Relaxed structures: Ti4CN3

Biaxial strain was applied to Ti4CN3 in the (001) plane. Positive strain is tensile. Indices refer to the conventional cell of the ordered crystal (C2/m). On the cubic axes of the simpler crystal in which C and N aren't told apart, (001) is of the type {311}. The atoms and the rest of the lattice relaxed, so that the only stress is the imposed one.

Ti4CN3 (C2/m), -1.2% biaxial strain in the (001) plane, relaxed in PBEsol (Quantum ESPRESSO):
{"group": "C2/m", "cell": {"a": 9.8, "b": 2.951, "c": 5.208, "beta": 100.01}, "sites": [["C", "2d", 0, 0.5, 0.5], ["N", "2a", 0, 0, 0], ["N", "4i", 0.2492, 0, 0.7515], ["Ti", "4i", 0.1236, 0.5, 0.8723], ["Ti", "4i", 0.1246, 0, 0.3751]]}

Ti4CN3 (C2/m), +1.2% biaxial strain in the (001) plane, relaxed in PBEsol (Quantum ESPRESSO):
{"group": "C2/m", "cell": {"a": 10.038, "b": 3.023, "c": 5.144, "beta": 100.07}, "sites": [["C", "2d", 0, 0.5, 0.5], ["N", "2a", 0, 0, 0], ["N", "4i", 0.2488, 0, 0.751], ["Ti", "4i", 0.1238, 0, 0.3756], ["Ti", "4i", 0.1238, 0.5, 0.8738]]}

Ti4CN3 (C2/m), +2.4% biaxial strain in the (001) plane, relaxed in PBEsol (Quantum ESPRESSO):
{"group": "C2/m", "cell": {"a": 10.157, "b": 3.059, "c": 5.115, "beta": 100.17}, "sites": [["C", "2d", 0, 0.5, 0.5], ["N", "2a", 0, 0, 0], ["N", "4i", 0.2487, 0, 0.7509], ["Ti", "4i", 0.1233, 0, 0.3761], ["Ti", "4i", 0.1238, 0.5, 0.8746]]}

Ti4CN3 (C2/m), +2.4% biaxial strain in the (001) plane, other dimensions held, relaxed in PBEsol (Quantum ESPRESSO):
{"group": "C2/m", "cell": {"a": 10.157, "b": 3.059, "c": 5.178, "beta": 100.25}, "sites": [["C", "2d", 0, 0.5, 0.5], ["N", "2a", 0, 0, 0], ["N", "4i", 0.2487, 0, 0.751], ["Ti", "4i", 0.1234, 0, 0.376], ["Ti", "4i", 0.1238, 0.5, 0.874]]}
